Relaxed structures: Si3N4

Biaxial strain was applied to Si3N4 in the (001) plane. Positive strain is tensile. The atoms and the rest of the lattice relaxed, so that the only stress is the imposed one.

Si3N4 (I-43d), +3% biaxial strain in the (001) plane, relaxed in PBEsol:
{"group": "I-42d", "cell": {"a": 6.648, "c": 6.252}, "sites": [["N", "16e", 0.0339, 0.219, 0.3457], ["Si", "4b", 0, 0, 0.5], ["Si", "8d", 0.1278, 0.75, 0.125]]}

Si3N4 (I-43d), +3% biaxial strain in the (001) plane, other dimensions held, relaxed in PBEsol:
{"group": "I-42d", "cell": {"a": 6.648, "c": 6.455}, "sites": [["N", "16e", 0.0339, 0.2173, 0.3431], ["Si", "4b", 0, 0, 0.5], ["Si", "8d", 0.1264, 0.75, 0.125]]}
